Relaxed structures: Au3Sn2Bi

Films of Au3Sn2Bi were cut with (010) or (100) faces. Each has the bulk's composition, and bare surfaces. Indices refer to the conventional cell of the ordered crystal (P21/m). On the hexagonal axes of the simpler crystal in which Sn and Bi aren't told apart, (010) is of the type {11-20}. The in-plane lattice was held at the bulk's, and all atoms relaxed.

The (010) surface of Au3Sn2Bi (P21/m), 8.4 Å film, relaxed in r2SCAN:
24
Lattice="9.5967 0.1625 0 -2.0558 7.0825 0 0 0 19.322" pbc="T T F"
Sn 5.359 3.969 6.215
Bi 1.004 7.121 6.44
Sn 0.259 1.559 6.687
Au 7.225 5.992 6.78
Au 2.967 4.997 7.004
Au 0.221 4.426 7.147
Bi 6.781 0.132 7.695
Au 7.471 3.14 7.947
Au 4.361 2.091 8.049
Au 1.89 0.849 9.017
Sn 2.11 3.61 9.252
Sn -1.362 5.454 9.386
Sn 8.903 1.791 9.936
Sn 5.431 3.636 10.07
Au 5.651 6.397 10.305
Au 3.18 5.154 11.273
Au 0.07 4.105 11.375
Bi 0.76 7.113 11.627
Au 7.32 2.819 12.175
Au 4.574 2.248 12.318
Au 0.315 1.253 12.542
Sn 7.282 5.686 12.635
Bi 6.537 0.124 12.882
Sn 2.182 3.276 13.107

The (100) surface of Au3Sn2Bi (P21/m), 14.4 Å film, relaxed in r2SCAN:
24
Lattice="4.2037 0 0 0 9.5967 0 0 0 27.0399" pbc="T T F"
Bi 1.051 2.398 6.666
Au 3.153 0.616 7.641
Au 3.153 3.814 8.09
Sn 1.051 8.602 8.576
Au 3.153 6.765 9.036
Sn 1.051 4.962 9.483
Sn 3.153 1.798 10.168
Au 1.051 0.071 11.082
Au 1.051 3.083 11.539
Sn 3.153 7.847 11.822
Au 1.051 6.055 12.375
Bi 3.153 4.169 13.246
Bi 1.051 1.06 13.794
Au 3.153 8.771 14.665
Sn 1.051 6.978 15.218
Au 3.153 2.145 15.501
Au 3.153 5.158 15.958
Sn 1.051 3.431 16.872
Sn 3.153 0.267 17.557
Au 1.051 8.061 18.004
Sn 3.153 6.224 18.463
Au 1.051 1.415 18.95
Au 1.051 4.613 19.398
Bi 3.153 2.831 20.374

The (100) surface of Au3Sn2Bi (P21/m), 14.4 Å film, relaxed in PBEsol:
24
Lattice="4.2153 0 0 0 9.1652 0 0 0 27.0399" pbc="T T F"
Bi 1.054 2.358 6.606
Au 3.161 0.658 7.577
Au 3.161 3.672 8.083
Sn 1.054 8.303 8.491
Au 3.161 6.517 8.554
Sn 1.054 4.893 9.428
Sn 3.161 1.719 10.169
Au 1.054 0.043 11.045
Au 1.054 2.979 11.522
Sn 3.161 7.618 12.074
Au 1.054 5.8 12.176
Bi 3.161 4.014 13.239
Bi 1.054 0.98 13.801
Au 3.161 8.359 14.864
Sn 1.054 6.541 14.966
Au 3.161 2.014 15.518
Au 3.161 4.95 15.995
Sn 1.054 3.275 16.871
Sn 3.161 0.101 17.612
Sn 3.161 5.856 18.549
Au 1.054 7.642 18.486
Au 1.054 1.322 18.957
Au 1.054 4.335 19.462
Bi 3.161 2.636 20.434
